Relaxed structures: RuIn3

In RuIn3, every In atom was replaced by Al, Ga or Tl. Each began in the structure of RuIn3, and the atoms and the lattice relaxed within its symmetry.

RuTl3 (P42/mnm), relaxed in PBEsol (GPAW):
{"group": "P4_2/mnm", "cell": {"a": 7.129, "c": 7.412}, "sites": [["Ru", "4f", 0.1539, 0.8461, 0.5], ["Tl", "4c", 0, 0.5, 0], ["Tl", "8j", 0.1567, 0.1567, 0.2618]]}

RuAl3 (P42/mnm), held on the lattice of RuIn3, relaxed in r2SCAN (VASP):
{"group": "P4_2/mnm", "cell": {"a": 7.03, "c": 7.308}, "sites": [["Al", "4c", 0, 0.5, 0], ["Al", "8j", 0.1521, 0.1521, 0.2744], ["Ru", "4f", 0.1613, 0.8387, 0.5]]}

RuAl3 (P42/mnm), held on the lattice of RuIn3, relaxed in PBEsol (GPAW):
{"group": "P4_2/mnm", "cell": {"a": 6.97, "c": 7.218}, "sites": [["Al", "4c", 0, 0.5, 0], ["Al", "8j", 0.154, 0.154, 0.272], ["Ru", "4f", 0.1598, 0.8402, 0.5]]}
